Relaxed structures: Ge2SiC

In Ge2SiC, every Ge atom was replaced by Sn or Pb. Each began in the structure of Ge2SiC, and the atoms and the lattice relaxed within its symmetry.

Ge2SiC (Cm), relaxed in r2SCAN (VASP):
{"group": "Cm", "cell": {"a": 12.09, "b": 3.528, "c": 6.185, "beta": 99.88}, "sites": [["C", "2a", 0.2491, 0.5, 0.2323], ["C", "2a", 0.2554, 0, 0.7684], ["Ge", "2a", 0.0063, 0, 0.9936], ["Ge", "2a", 0.2034, 0.5, 0.5742], ["Ge", "2a", 0.4171, 0.5, 0.298], ["Ge", "2a", 0.4987, 0, 0.5097], ["Si", "2a", 0.2054, 0, 0.0633], ["Si", "2a", 0.4144, 0, 0.8104]]}

Ge2SiC (Cm), relaxed in PBEsol (GPAW):
{"group": "Cm", "cell": {"a": 12.254, "b": 3.487, "c": 6.115, "beta": 99.7}, "sites": [["C", "2a", 0.2482, 0.5, 0.2332], ["C", "2a", 0.2541, 0, 0.7673], ["Ge", "2a", 0.0013, 0.5, 0.5134], ["Ge", "2a", 0.0094, 0, 0.9925], ["Ge", "2a", 0.2044, 0.5, 0.5725], ["Ge", "2a", 0.4145, 0.5, 0.2951], ["Si", "2a", 0.2071, 0, 0.0645], ["Si", "2a", 0.4109, 0, 0.8114]]}

Ge2SiC (Cm), relaxed in PBE (SIESTA):
{"group": "Cm", "cell": {"a": 12.343, "b": 3.557, "c": 6.324, "beta": 100.05}, "sites": [["C", "2a", 0.249, 0.5, 0.2244], ["C", "2a", 0.2553, 0, 0.7726], ["Ge", "2a", 0.0081, 0, 0.9936], ["Ge", "2a", 0.2044, 0.5, 0.5776], ["Ge", "2a", 0.4155, 0.5, 0.2946], ["Ge", "2a", 0.4982, 0, 0.5143], ["Si", "2a", 0.207, 0, 0.0606], ["Si", "2a", 0.4124, 0, 0.8122]]}

Sn2SiC (Cm), unstable to distortion according to a learned potential, relaxed in r2SCAN (VASP):
{"group": "Cm", "cell": {"a": 17.491, "b": 3.22, "c": 5.67, "beta": 97.72}, "sites": [["C", "2a", 0.2472, 0.5, 0.7935], ["C", "2a", 0.2572, 0, 0.2574], ["Si", "2a", 0.2218, 0, 0.9349], ["Si", "2a", 0.3616, 0, 0.3626], ["Sn", "2a", 0.0272, 0.5, 0.3332], ["Sn", "2a", 0.0602, 0, 0.8649], ["Sn", "2a", 0.1983, 0.5, 0.4175], ["Sn", "2a", 0.3765, 0.5, 0.786]]}

Sn2SiC (Cm), unstable to distortion according to a learned potential, relaxed in PBEsol (GPAW):
{"group": "Cm", "cell": {"a": 17.395, "b": 3.208, "c": 5.595, "beta": 97.97}, "sites": [["C", "2a", 0.2478, 0.5, 0.7926], ["C", "2a", 0.2569, 0, 0.2609], ["Si", "2a", 0.2217, 0, 0.9341], ["Si", "2a", 0.3626, 0, 0.3629], ["Sn", "2a", 0.0261, 0.5, 0.3285], ["Sn", "2a", 0.0603, 0, 0.8537], ["Sn", "2a", 0.1972, 0.5, 0.4164], ["Sn", "2a", 0.3774, 0.5, 0.8008]]}

Sn2SiC (Cm), unstable to distortion according to a learned potential, relaxed in PBE (SIESTA):
{"group": "Cm", "cell": {"a": 17.813, "b": 3.266, "c": 5.729, "beta": 98.34}, "sites": [["C", "2a", 0.2475, 0.5, 0.7946], ["C", "2a", 0.2569, 0, 0.2585], ["Si", "2a", 0.2219, 0, 0.9343], ["Si", "2a", 0.3609, 0, 0.3653], ["Sn", "2a", 0.0258, 0.5, 0.3291], ["Sn", "2a", 0.0622, 0, 0.8558], ["Sn", "2a", 0.1981, 0.5, 0.4162], ["Sn", "2a", 0.3768, 0.5, 0.7964]]}

Pb2SiC (Cm), unstable to distortion according to a learned potential, relaxed in PBEsol (GPAW):
{"group": "Cm", "cell": {"a": 18.285, "b": 3.281, "c": 5.799, "beta": 101.1}, "sites": [["C", "2a", 0.2388, 0.5, 0.7387], ["C", "2a", 0.2511, 0, 0.1946], ["Pb", "2a", 0.1204, 0, 0.1795], ["Pb", "2a", 0.3066, 0, 0.5917], ["Pb", "2a", 0.4312, 0.5, 0.1722], ["Pb", "2a", 0.4907, 0, 0.7044], ["Si", "2a", 0.1412, 0.5, 0.6085], ["Si", "2a", 0.2701, 0.5, 0.0603]]}

Pb2SiC (Cm), unstable to distortion according to a learned potential, relaxed in PBE (SIESTA):
{"group": "Cm", "cell": {"a": 18.793, "b": 3.35, "c": 5.954, "beta": 101.78}, "sites": [["C", "2a", 0.2377, 0.5, 0.743], ["C", "2a", 0.2515, 0, 0.1927], ["Pb", "2a", 0.1211, 0, 0.1829], ["Pb", "2a", 0.3057, 0, 0.5954], ["Pb", "2a", 0.4293, 0.5, 0.1681], ["Pb", "2a", 0.4929, 0, 0.6993], ["Si", "2a", 0.1421, 0.5, 0.6077], ["Si", "2a", 0.2696, 0.5, 0.0609]]}
